Computed properties of Bi8PdRh3 (C2/m)

This crystal was derived from Sr2Pd (I4/mmm) by replacing Sr by Bi, then replacing 75% of the Pd by Rh in an ordered pattern.

How was it computed?
We optimised the atoms and lattice with plane-wave r2SCAN, keeping the symmetry. For comparison we relaxed it with PBEsol and the machine-learned potential PET-MAD-S 1.6.

Computing times, on virtual CPUs of a shared AMD EPYC server
Method | k-points | One run
r2SCAN | 5×5×5 | 2.5 min on 1 CPU
PBEsol | 5×5×5 | 79 s on 1 CPU
r2SCAN+D3(BJ)-ATM | 5×5×5 | 94 s on 1 CPU
PET-MAD-S 1.6 | n/a | under 1 s on 1 CPU
One run is the wall time to compute the 12-atom cell from scratch, at fixed geometry with those k-points, plus any analysis of its bands, orbitals and charges, which differs between methods.

The density of states is a broadened average over interpolated bands, and can be 20% or more from the value at the Fermi level itself.

Where are the atoms?
The crystal is monoclinic (C2/m). Its primitive cell in extended XYZ format, in Å:
12
Lattice="0.0028 -6.7418 -0.0032 6.7418 -0.0028 0.0032 -1.6816 -1.6816 6.6134" pbc="T T T"
Bi 3.394 -3.351 4.945
Bi -0.015 -3.348 4.948
Bi 3.396 -6.759 4.948
Bi -0.014 -6.758 4.944
Bi 5.078 -5.078 1.666
Bi 1.669 -5.075 1.668
Bi 5.077 -1.668 1.669
Bi 1.667 -1.667 1.666
Rh 0 0 0
Rh 3.371 -0.001 0.002
Rh 0.001 -3.371 -0.002
Pd 3.372 -3.372 0

What does the calculation predict?
Method | Formation energy (eV/atom) | Volume per atom (Å³) | Bulk modulus (GPa) | Density of states within 0.4 eV of E_F (states/eV per atom)
r2SCAN | −0.137 | 25.06 | n/a | 0.39
PBEsol | −0.185 | 23.64 | 61 | 0.49
PET-MAD-S 1.6 | −0.128 | 25.15 | 38 | n/a

It has no band gap in r2SCAN, and the states at the Fermi level are mainly Bi p and Rh d. With 6×6×6 k-points in place of 5×5×5, r2SCAN gives a density of states within 0.4 eV of E_F of 0.44 states/eV per atom.

What is known of its stability?
At 0 K, r2SCAN finds it unstable, with imaginary vibration at the zone centre (down to 74i cm⁻¹).